Computed properties of AgIn2Au (Cmmm)

This crystal was built from AgIn2Sn (Cmmm; itself made from In by substitution) by replacing Sn by Au.

Method
We optimised the atoms and lattice with plane-wave LDA in VASP, keeping the symmetry. For comparison we relaxed it with the machine-learned potential PET-OMat-S.

Computing times, on virtual CPUs of a shared server
Method | k-points | One run
LDA (VASP) | 14×14×4 | 3.2 min on 1 CPU
PET-OMat-S | n/a | under 1 s on 1 CPU
One run is the wall time to compute the 4-atom cell from scratch, at fixed geometry with those k-points, plus any analysis of its bands, orbitals and charges, which differs between methods.

A machine-learned potential finds that this structure, once disturbed, distorts and gains at least 112 meV per atom. The density of states is a broadened average over interpolated bands, and can be 20% or more from the value at the Fermi level itself. In a related crystal, the density of states at E_F and mean Fermi velocity still moved on a denser k-mesh. The Fermi velocity is from interpolated bands, which at times puts it 10 to 20% too low.

Structure
The crystal is orthorhombic, Cmmm (No. 65), with a = 2.988 Å, b = 5.762 Å, c = 9.345 Å. Its sites are Ag 2d (0, 0, 1/2); In 4l (0, 1/2, 0.249); Au 2a (0, 0, 0).

Stability
At 0 K, PET-OMat-S finds it unstable, with imaginary vibration at the zone centre (down to 44i cm⁻¹). In LDA it is unstable against its elements.

Properties
Formation energy (eV/atom): LDA gives 0.033, PET-OMat-S gives −0.006
Volume per atom (Å³): LDA gives 20.11, PET-OMat-S gives 22.00
Density of states at E_F (states/eV per atom): LDA gives 0.26
Mean Fermi velocity (10⁵ m/s): LDA gives 11.1

It has no band gap in LDA. Local-orbital PBE in the program SIESTA has no result, as its cell changes shape by over a third as it relaxes.